Relaxed structures from a DFT study of Cu on Si's site in SiC (F-43m); neutral

They can include metastable forms, forms that only their symmetry keeps from distorting, and reference structures, such as a clean host or a free molecule. Many lattices were held, and may come from another functional.

A supercell with the defect (32 C, 1 Cu and 31 Si atoms, net moment 3 μB), relaxed in r2SCAN:
64
Lattice="0 8.7081 0 -8.7081 0 0 0 0 8.7081" pbc="T T T"
Si -4.354 0 0
Cu 0 0 0
Si -2.182 2.181 0.008
Si -4.354 4.354 0
Si 0 4.354 0
Si -6.526 6.526 0.008
C -3.269 1.09 1.09
C -5.437 3.271 1.09
C -1.09 3.268 1.09
C -7.618 5.439 1.09
C -3.271 5.437 1.09
C -5.439 7.617 1.09
C -7.551 1.157 1.158
C -1.157 7.551 1.157
Si -2.182 0.008 2.182
Si -4.356 2.177 2.178
Si -0.008 2.181 2.182
Si -6.53 4.352 2.178
Si -2.178 4.355 2.178
Si -8.7 6.526 2.182
Si -4.352 6.53 2.178
Si -6.526 8.7 2.182
C -5.437 1.089 3.271
C -1.09 1.09 3.269
C -7.618 3.271 3.271
C -3.266 3.266 3.266
C -5.442 5.442 3.266
C -1.09 5.437 3.271
C -7.618 7.617 3.269
C -3.271 7.618 3.271
Si -4.354 0 4.354
Si 0 0 4.354
Si -6.53 2.177 4.353
Si -2.178 2.177 4.356
Si -4.354 4.354 4.354
Si 0 4.354 4.354
Si -6.53 6.53 4.356
Si -2.178 6.53 4.353
C -7.618 1.09 5.44
C -3.271 1.089 5.437
C -5.442 3.266 5.442
C -1.09 3.271 5.437
C -7.618 5.437 5.437
C -3.266 5.442 5.442
C -5.437 7.618 5.437
C -1.09 7.617 5.44
Si -6.526 0.008 6.527
Si -8.7 2.181 6.526
Si -4.352 2.177 6.53
Si -6.53 4.355 6.53
Si -2.178 4.352 6.53
Si -4.356 6.53 6.53
Si -0.008 6.526 6.527
Si -2.182 8.7 6.526
C -5.439 1.09 7.618
C -1.157 1.157 7.551
C -7.618 3.268 7.618
C -3.271 3.271 7.618
C -5.437 5.437 7.618
C -1.09 5.439 7.618
C -7.551 7.551 7.551
C -3.269 7.617 7.618
Si -6.526 2.181 8.7
Si -2.182 6.526 8.7

A supercell with the defect (108 C, 1 Cu and 107 Si atoms, net moment 3 μB), relaxed in r2SCAN:
216
Lattice="0 13.0622 0 -13.0622 0 0 0 0 13.0622" pbc="T T T"
Si -8.709 0 0
Si -4.353 0 0
Si -6.531 2.178 0
Si -2.183 2.183 0.008
Si -4.358 4.359 0.002
Si 0 4.353 0
Si -10.885 6.531 0
Si -6.531 6.531 0.001
Si -2.177 6.531 0
Si -8.704 8.704 0.002
Si 0 8.709 0
Si -10.88 10.879 0.008
Si -6.531 10.885 0
C -7.62 1.088 1.089
C -3.27 1.091 1.091
C -9.788 3.274 1.089
C -5.445 3.267 1.09
C -1.091 3.269 1.091
C -11.974 5.442 1.089
C -7.618 5.445 1.089
C -3.267 5.444 1.09
C -9.795 7.618 1.09
C -5.444 7.618 1.089
C -1.089 7.62 1.089
C -11.971 9.793 1.091
C -7.618 9.795 1.09
C -3.274 9.789 1.089
C -9.793 11.971 1.091
C -5.442 11.974 1.089
C -11.904 1.159 1.16
C -1.158 11.904 1.158
Si -6.531 0 2.177
Si -2.182 0.008 2.182
Si -8.707 2.178 2.177
Si -4.357 2.179 2.179
Si -0.008 2.183 2.183
Si -10.884 4.355 2.177
Si -6.532 4.355 2.178
Si -2.179 4.357 2.179
Si -8.707 6.531 2.178
Si -4.355 6.532 2.178
Si 0 6.531 2.177
Si -10.883 8.706 2.179
Si -6.53 8.707 2.178
Si -2.177 8.708 2.177
Si -13.054 10.88 2.182
Si -8.705 10.883 2.179
Si -4.354 10.885 2.177
Si -10.88 13.054 2.183
C -9.788 1.089 3.275
C -5.444 1.089 3.267
C -1.091 1.091 3.27
C -11.973 3.275 3.275
C -7.619 3.267 3.267
C -3.267 3.267 3.267
C -9.796 5.443 3.267
C -5.443 5.443 3.266
C -1.09 5.444 3.267
C -11.973 7.618 3.267
C -7.619 7.619 3.266
C -3.266 7.619 3.266
C -9.796 9.795 3.267
C -5.443 9.796 3.266
C -1.089 9.789 3.274
C -11.971 11.971 3.27
C -7.618 11.972 3.267
C -3.274 11.973 3.274
Si -4.358 0.002 4.358
Si 0 0 4.353
Si -10.885 2.178 4.355
Si -6.531 2.178 4.355
Si -2.179 2.179 4.357
Si -8.708 4.354 4.354
Si -4.355 4.355 4.355
Si -0.002 4.359 4.358
Si -10.884 6.531 4.355
Si -6.531 6.531 4.354
Si -2.178 6.532 4.355
Si -13.061 8.704 4.358
Si -8.707 8.707 4.355
Si -4.354 8.708 4.354
Si -10.883 10.883 4.357
Si -6.53 10.884 4.355
Si -2.177 10.885 4.354
Si -8.704 13.06 4.358
C -11.974 1.088 5.443
C -7.618 1.089 5.445
C -3.267 1.089 5.444
C -9.796 3.267 5.443
C -5.443 3.266 5.443
C -1.09 3.267 5.445
C -11.973 5.445 5.445
C -7.619 5.443 5.443
C -3.266 5.443 5.443
C -9.796 7.619 5.443
C -5.443 7.619 5.443
C -1.089 7.618 5.444
C -11.973 9.795 5.444
C -7.619 9.796 5.443
C -3.266 9.796 5.443
C -9.795 11.972 5.445
C -5.444 11.973 5.444
C -1.089 11.974 5.442
Si -10.885 0 6.531
Si -6.531 -0.001 6.531
Si -2.177 0 6.531
Si -8.707 2.178 6.531
Si -4.355 2.178 6.531
Si 0 2.178 6.531
Si -10.884 4.355 6.531
Si -6.531 4.355 6.531
Si -2.178 4.355 6.532
Si -8.708 6.531 6.531
Si -4.354 6.531 6.531
Si -0.001 6.531 6.531
Si -10.884 8.708 6.531
Si -6.531 8.708 6.531
Si -2.178 8.707 6.53
Si -8.707 10.884 6.532
Si -4.355 10.884 6.53
Si 0 10.885 6.531
C -9.795 1.089 7.618
C -5.445 1.089 7.618
C -1.089 1.088 7.62
C -11.973 3.267 7.618
C -7.619 3.266 7.619
C -3.267 3.267 7.619
C -9.796 5.443 7.619
C -5.443 5.443 7.619
C -1.089 5.445 7.618
C -11.973 7.617 7.618
C -7.619 7.619 7.619
C -3.266 7.619 7.619
C -9.796 9.796 7.619
C -5.443 9.796 7.619
C -1.09 9.795 7.618
C -11.974 11.974 7.62
C -7.618 11.973 7.618
C -3.267 11.972 7.618
Si -8.704 0.001 8.704
Si 0 0 8.709
Si -10.884 2.179 8.706
Si -6.531 2.178 8.707
Si -2.177 2.178 8.707
Si -13.061 4.359 8.704
Si -8.707 4.355 8.707
Si -4.354 4.354 8.708
Si -10.884 6.531 8.707
Si -6.531 6.531 8.708
Si -2.178 6.531 8.707
Si -8.708 8.708 8.708
Si -4.355 8.707 8.707
Si -0.002 8.704 8.704
Si -10.884 10.885 8.707
Si -6.532 10.884 8.707
Si -2.179 10.883 8.705
Si -4.358 13.06 8.704
C -11.972 1.09 9.794
C -7.618 1.089 9.795
C -3.275 1.089 9.788
C -9.796 3.266 9.796
C -5.443 3.267 9.796
C -1.089 3.274 9.788
C -11.973 5.444 9.795
C -7.619 5.443 9.796
C -3.267 5.443 9.796
C -9.796 7.619 9.796
C -5.443 7.619 9.796
C -1.09 7.618 9.795
C -11.973 9.787 9.788
C -7.619 9.796 9.796
C -3.267 9.795 9.796
C -9.788 11.973 9.788
C -5.445 11.972 9.795
C -1.091 11.971 9.793
Si -10.879 0.007 10.879
Si -6.531 0 10.885
Si -13.055 2.183 10.879
Si -8.706 2.179 10.884
Si -4.355 2.178 10.885
Si -10.884 4.356 10.884
Si -6.531 4.355 10.884
Si -2.177 4.355 10.884
Si -8.707 6.531 10.884
Si -4.355 6.531 10.884
Si 0 6.531 10.885
Si -10.885 8.707 10.885
Si -6.531 8.708 10.884
Si -2.179 8.706 10.883
Si -8.707 10.885 10.884
Si -4.357 10.883 10.883
Si -0.008 10.879 10.88
Si -2.183 13.054 10.88
C -1.16 1.159 11.904
C -11.904 11.902 11.904
C -9.794 1.09 11.972
C -5.443 1.088 11.974
C -11.972 3.269 11.972
C -7.618 3.267 11.973
C -3.275 3.275 11.973
C -9.795 5.444 11.973
C -5.445 5.445 11.973
C -1.089 5.442 11.974
C -11.974 7.62 11.974
C -7.618 7.617 11.973
C -3.267 7.618 11.973
C -9.788 9.787 11.973
C -5.444 9.795 11.973
C -1.091 9.793 11.971
C -7.62 11.974 11.974
C -3.27 11.971 11.971
Cu -13.06 0.002 13.06
Si -10.879 2.183 13.055
Si -8.704 4.359 13.061
Si -4.358 8.704 13.061
Si -2.182 10.88 13.054

A supercell with the defect (32 C, 1 Cu and 31 Si atoms, net moment 3 μB), relaxed in HSE06 with r2SCAN's correction to the forces for the k-mesh:
64
Lattice="0 8.6873 0 -8.6873 0 0 0 0 8.6873" pbc="T T T"
Si -4.343 0.001 -0.001
Cu -0.001 -0.001 0.001
Si -2.178 2.179 0.009
Si 0.001 4.345 -0.001
Si -6.508 6.51 0.009
C -3.262 1.087 1.089
C -5.424 3.263 1.088
C -1.089 3.26 1.089
C -7.601 5.425 1.089
C -3.265 5.423 1.088
C -5.427 7.598 1.089
C -7.529 1.158 1.16
C -1.158 7.529 1.158
Si -2.178 0.01 2.178
Si -4.345 2.174 2.172
Si -0.009 2.179 2.178
Si -6.514 4.343 2.172
Si -2.172 4.346 2.172
Si -8.678 6.51 2.178
Si -4.341 6.515 2.172
Si -6.508 8.679 2.178
C -5.425 1.086 3.264
C -1.089 1.087 3.262
C -7.601 3.262 3.264
C -3.259 3.257 3.259
C -5.43 5.428 3.259
C -1.088 5.423 3.265
C -7.6 7.598 3.262
C -3.265 7.599 3.265
Si -4.343 0.002 4.343
Si 0.001 0.001 4.343
Si -6.513 2.174 4.34
Si -2.172 2.174 4.345
Si -8.686 4.345 4.343
Si -4.343 4.345 4.343
Si -6.514 6.515 4.345
Si -2.172 6.515 4.341
C -7.6 1.087 5.427
C -3.264 1.086 5.425
C -5.43 3.257 5.43
C -1.088 3.263 5.425
C -7.601 5.423 5.425
C -3.259 5.428 5.43
C -5.425 7.599 5.425
C -1.089 7.598 5.427
Si -6.507 0.011 6.507
Si -8.677 2.18 6.507
Si -4.34 2.174 6.513
Si -6.513 4.347 6.513
Si -2.172 4.343 6.514
Si -4.345 6.515 6.514
Si -0.009 6.51 6.508
Si -2.178 8.679 6.508
C -1.16 1.158 7.529
C -7.529 7.528 7.529
C -5.427 1.087 7.6
C -7.6 3.261 7.6
C -3.264 3.262 7.601
C -5.425 5.423 7.601
C -1.089 5.425 7.6
C -3.262 7.598 7.6
Si -6.507 2.18 8.677
Si -4.343 4.345 8.686
Si -2.178 6.51 8.678

A supercell with the defect (32 C, 1 Cu and 31 Si atoms, net moment 3 μB), relaxed in PBEsol with r2SCAN's correction to the forces for the k-mesh:
64
Lattice="0 8.7165 0 -8.7165 0 0 0 0 8.7165" pbc="T T T"
Si -2.181 2.183 0.008
Si -4.357 4.359 0
Si -6.534 6.535 0.008
C -3.273 1.09 1.092
C -5.444 3.272 1.092
C -1.092 3.272 1.092
C -7.626 5.443 1.092
C -3.274 5.443 1.091
C -5.445 7.624 1.092
C -1.15 7.567 1.15
C -7.567 1.15 1.152
Si -2.18 0.01 2.18
Si -4.36 2.18 2.179
Si -0.008 2.183 2.181
Si -6.536 4.357 2.179
Si -2.178 4.362 2.178
Si -8.707 6.537 2.18
Si -4.355 6.538 2.178
Si -6.534 8.709 2.181
C -5.444 1.09 3.275
C -1.092 1.09 3.273
C -7.627 3.273 3.275
C -3.27 3.268 3.27
C -5.448 5.447 3.27
C -1.091 5.443 3.274
C -7.626 7.624 3.273
C -3.274 7.625 3.274
Si -8.716 0.001 4.357
Si -4.357 0 4.357
Si -6.536 2.18 4.355
Si -2.179 2.18 4.36
Si -4.357 4.359 4.357
Si 0 4.359 4.357
Si -6.536 6.538 4.36
Si -2.178 6.538 4.355
C -7.626 1.09 5.445
C -3.275 1.09 5.444
C -5.448 3.268 5.448
C -1.092 3.272 5.444
C -7.627 5.442 5.444
C -3.27 5.447 5.448
C -5.444 7.625 5.444
C -1.092 7.624 5.445
Si -6.534 0.01 6.534
Si -8.707 2.182 6.534
Si -4.355 2.18 6.536
Si -6.536 4.361 6.536
Si -2.179 4.357 6.536
Si -4.36 6.538 6.536
Si -0.008 6.535 6.534
Si -2.181 8.709 6.534
C -5.445 1.09 7.626
C -1.152 1.15 7.567
C -7.626 3.271 7.626
C -3.275 3.273 7.627
C -5.444 5.442 7.627
C -1.092 5.443 7.626
C -7.567 7.564 7.567
C -3.273 7.624 7.626
Cu -8.715 0.001 8.715
Si -4.357 0.001 8.716
Si -6.534 2.182 8.707
Si -8.716 4.359 8.716
Si -2.18 6.537 8.707
